Relaxed structures: Ga2Se2Te

In Ga2Se2Te, a fraction x of the Se atoms was replaced by S. Every composition used one cell of 10 atoms with 4 of these sites, and the atoms and the lattice relaxed.

Ga2Se2Te (I41md), relaxed in r2SCAN (VASP):
{"group": "I4_1md", "cell": {"a": 7.339, "c": 10.817}, "sites": [["Ga", "8b", 0, 0.2251, 0.7501], ["Se", "8b", 0, 0.2519, 0.9736], ["Te", "4a", 0, 0, 0.3529]]}

Ga2Se2Te (I41md), relaxed in PBEsol (VASP):
{"group": "I4_1md", "cell": {"a": 7.258, "c": 10.694}, "sites": [["Ga", "8b", 0, 0.2254, 0.75], ["Se", "8b", 0, 0.2476, 0.9758], ["Te", "4a", 0, 0, 0.3487]]}

Ga2Se2Te (I41md), relaxed in WC (GPAW):
{"group": "I4_1md", "cell": {"a": 7.267, "c": 10.737}, "sites": [["Ga", "8b", 0, 0.2256, 0.7498], ["Se", "8b", 0, 0.2467, 0.9759], ["Te", "4a", 0, 0, 0.349]]}

Ga2Se2Te (I41md), relaxed in SG4 (VASP):
{"group": "I4_1md", "cell": {"a": 7.24, "c": 10.66}, "sites": [["Ga", "8b", 0, 0.2254, 0.7499], ["Se", "8b", 0, 0.2469, 0.9764], ["Te", "4a", 0, 0, 0.3478]]}

Ga4Se3STe2 (Cm), relaxed in PBEsol (VASP):
{"group": "Cm", "cell": {"a": 12.582, "b": 7.207, "c": 7.212, "beta": 123.18}, "sites": [["Ga", "2a", 0.0012, 0, 0.2295], ["Ga", "2a", 0.0014, 0, 0.7773], ["Ga", "4b", 0.2498, 0.2228, 0.7493], ["S", "2a", 0.2179, 0, 0.9517], ["Se", "2a", 0.2308, 0, 0.4727], ["Se", "4b", 0.4788, 0.2455, 0.9815], ["Te", "2a", 0.0964, 0.5, 0.603], ["Te", "2a", 0.346, 0.5, 0.3551]]}

Ga4Se3STe2 (Cm), relaxed in HSE06 (VASP):
{"group": "Cm", "cell": {"a": 12.831, "b": 7.301, "c": 7.32, "beta": 123.13}, "sites": [["Ga", "2a", 0.0015, 0, 0.2286], ["Ga", "2a", 0.0021, 0, 0.7773], ["Ga", "4b", 0.2498, 0.2225, 0.7504], ["S", "2a", 0.215, 0, 0.9445], ["Se", "2a", 0.2267, 0, 0.4754], ["Se", "4b", 0.4749, 0.2513, 0.9769], ["Te", "2a", 0.1029, 0.5, 0.6096], ["Te", "2a", 0.3532, 0.5, 0.3607]]}

Ga2SeSTe (Cc), relaxed in r2SCAN (VASP):
{"group": "Cc", "cell": {"a": 10.244, "b": 10.197, "c": 7.207, "beta": 133.17}, "sites": [["Ga", "4a", 0.2655, 0.4866, 0.5029], ["Ga", "4a", 0.4891, 0.2635, 0.5025], ["S", "4a", 0.4611, 0.4917, 0.4374], ["Se", "4a", 0.2296, 0.2459, 0.4612], ["Te", "4a", 0.48, 0.1252, 0.1968]]}

Ga2SeSTe (Cc), relaxed in PBEsol (VASP):
{"group": "Cc", "cell": {"a": 10.147, "b": 10.091, "c": 7.11, "beta": 133.09}, "sites": [["Ga", "4a", 0.265, 0.4857, 0.5026], ["Ga", "4a", 0.4891, 0.2625, 0.5023], ["S", "4a", 0.4643, 0.4928, 0.4412], ["Se", "4a", 0.2305, 0.2429, 0.467], ["Te", "4a", 0.4765, 0.1243, 0.1878]]}

Ga2SeSTe (Cc), relaxed in WC (GPAW):
{"group": "Cc", "cell": {"a": 10.169, "b": 10.114, "c": 7.141, "beta": 133.03}, "sites": [["Ga", "4a", 0.2642, 0.4857, 0.5016], ["Ga", "4a", 0.489, 0.262, 0.502], ["S", "4a", 0.4655, 0.4935, 0.442], ["Se", "4a", 0.2299, 0.2426, 0.4666], ["Te", "4a", 0.4768, 0.1244, 0.1886]]}

Ga2SeSTe (Cc), relaxed in SG4 (VASP):
{"group": "Cc", "cell": {"a": 10.117, "b": 10.067, "c": 7.087, "beta": 133.07}, "sites": [["Ga", "4a", 0.265, 0.4855, 0.5025], ["Ga", "4a", 0.4891, 0.2621, 0.5022], ["S", "4a", 0.4651, 0.4927, 0.4419], ["Se", "4a", 0.2305, 0.2424, 0.4681], ["Te", "4a", 0.4756, 0.1236, 0.1861]]}

Ga2SeSTe (Cc), relaxed in HSE06 (VASP):
{"group": "Cc", "cell": {"a": 10.27, "b": 10.226, "c": 7.228, "beta": 132.99}, "sites": [["Ga", "4a", 0.2657, 0.4863, 0.5034], ["Ga", "4a", 0.4889, 0.2633, 0.5022], ["S", "4a", 0.4593, 0.4908, 0.4355], ["Se", "4a", 0.2292, 0.2465, 0.459], ["Te", "4a", 0.4824, 0.1248, 0.2007]]}

Ga4SeS3Te2 (Cm), relaxed in PBEsol (VASP):
{"group": "Cm", "cell": {"a": 12.296, "b": 7.119, "c": 7.099, "beta": 123.66}, "sites": [["Ga", "2a", 0.499, 0.5, 0.2191], ["Ga", "2a", 0.4992, 0.5, 0.776], ["Ga", "4b", 0.2472, 0.2754, 0.247], ["S", "2a", 0.2764, 0.5, 0.0375], ["S", "4b", 0.0247, 0.2412, 0.0224], ["Se", "2a", 0.2636, 0.5, 0.5254], ["Te", "2a", 0.1588, 0, 0.651], ["Te", "2a", 0.4083, 0, 0.4014]]}

Ga4SeS3Te2 (Cm), relaxed in HSE06 (VASP):
{"group": "Cm", "cell": {"a": 12.501, "b": 7.211, "c": 7.184, "beta": 123.57}, "sites": [["Ga", "2a", 0.4988, 0.5, 0.2192], ["Ga", "2a", 0.4993, 0.5, 0.7772], ["Ga", "4b", 0.2469, 0.2758, 0.2459], ["S", "2a", 0.2795, 0.5, 0.0447], ["S", "4b", 0.0279, 0.2364, 0.0261], ["Se", "2a", 0.2677, 0.5, 0.5233], ["Te", "2a", 0.1527, 0, 0.646], ["Te", "2a", 0.4017, 0, 0.3948]]}

Ga2S2Te (I41md), relaxed in r2SCAN (VASP):
{"group": "I4_1md", "cell": {"a": 7.13, "c": 10.217}, "sites": [["Ga", "8b", 0, 0.222, 0.7526], ["S", "8b", 0, 0.2599, 0.9758], ["Te", "4a", 0, 0, 0.3437]]}

Ga2S2Te (I41md), relaxed in WC (GPAW):
{"group": "I4_1md", "cell": {"a": 7.078, "c": 10.158}, "sites": [["Ga", "8b", 0, 0.2232, 0.7521], ["S", "8b", 0, 0.2552, 0.9784], ["Te", "4a", 0, 0, 0.3394]]}

Ga2S2Te (I41md), relaxed in SG4 (VASP):
{"group": "I4_1md", "cell": {"a": 7.036, "c": 10.065}, "sites": [["Ga", "8b", 0, 0.2227, 0.7525], ["S", "8b", 0, 0.2558, 0.9786], ["Te", "4a", 0, 0, 0.3381]]}
